Relaxed structures: InN

One point defect at a time was put into InN: N vacancy; N interstitial; H interstitial. The perfect cell has 36 atoms. Its lattice was held, and the atoms relaxed.

A neutral N vacancy in InN (P63mc), 36-atom cell, relaxed in PBE (VASP):
{"group": "R3m", "cell": {"a": 10.748, "c": 17.373}, "sites": [["In", "3a", 0, 0, 0.2789], ["In", "3a", 0, 0, 0.6112], ["In", "3a", 0, 0, 0.9471], ["In", "9b", 0.1094, 0.2188, 0.1106], ["In", "9b", 0.1107, 0.2214, 0.7781], ["In", "9b", 0.1108, 0.2217, 0.445], ["In", "18c", 0, 0.3335, 0.2776], ["N", "3a", 0, 0, 0.4045], ["N", "3a", 0, 0, 0.7374], ["N", "9b", 0.1104, 0.2208, 0.9051], ["N", "9b", 0.1106, 0.2212, 0.2368], ["N", "9b", 0.111, 0.2221, 0.5708], ["N", "18c", 0.0011, 0.3343, 0.7375]]}

A neutral N interstitial in InN (P63mc), 36-atom cell, spin-polarized, relaxed in PBE (VASP):
37
Lattice="0 6.2054 5.7909 -5.374 3.1027 -5.7909 -5.374 -3.1027 5.7909" pbc="T T T"
N -7.14 1.984 -3.587
N -3.549 2.069 -3.565
N -1.826 0.958 -0.777
N -8.894 1.017 -0.711
N -5.342 1.002 -0.693
N -7.113 4.111 -0.679
N -3.473 4.082 -0.581
N -5.318 7.278 -0.581
In -7.116 2.044 0.02
In -3.547 2.008 0.03
In -5.299 5.159 -0.044
N -0.398 1.783 1.856
N -5.344 -1.073 2.22
N -3.594 2.049 2.204
N -7.067 2.074 2.197
N -1.725 5.116 2.226
N -8.854 5.17 2.197
N -5.306 5.154 2.173
N -10.294 2.275 2.71
In -5.334 1.012 2.89
In -7.083 4.128 2.922
In -3.542 4.107 2.907
In -5.331 7.206 2.907
In -1.994 0.861 2.978
In -8.648 0.922 3.068
N -5.309 1.013 5.079
N -7.124 4.105 5.121
N -3.546 4.097 5.098
In -5.387 -1.097 5.523
In -7.067 2.04 5.846
In -3.531 2.04 5.811
In -5.327 5.142 5.803
In -1.778 5.148 5.821
In -8.884 5.186 5.846
In -7.161 4.083 8.644
In -3.534 4.099 8.681
In -5.268 1.274 8.859

A neutral H interstitial in InN (P63mc), 36-atom cell, relaxed in PBE (VASP):
{"group": "R3m", "cell": {"a": 10.748, "c": 17.373}, "sites": [["H", "3a", 0, 0, 0.0305], ["In", "3a", 0, 0, 0.2812], ["In", "3a", 0, 0, 0.6147], ["In", "3a", 0, 0, 0.9069], ["In", "9b", 0.1024, 0.5512, 0.441], ["In", "9b", 0.1036, 0.5518, 0.7837], ["In", "9b", 0.1107, 0.2214, 0.4472], ["In", "18c", 0.0001, 0.3337, 0.613], ["N", "3a", 0, 0, 0.0895], ["N", "3a", 0, 0, 0.4071], ["N", "3a", 0, 0, 0.7446], ["N", "9b", 0.1055, 0.5528, 0.5686], ["N", "9b", 0.1109, 0.5554, 0.9082], ["N", "9b", 0.111, 0.2221, 0.5739], ["N", "18c", 0.0034, 0.3348, 0.0718]]}
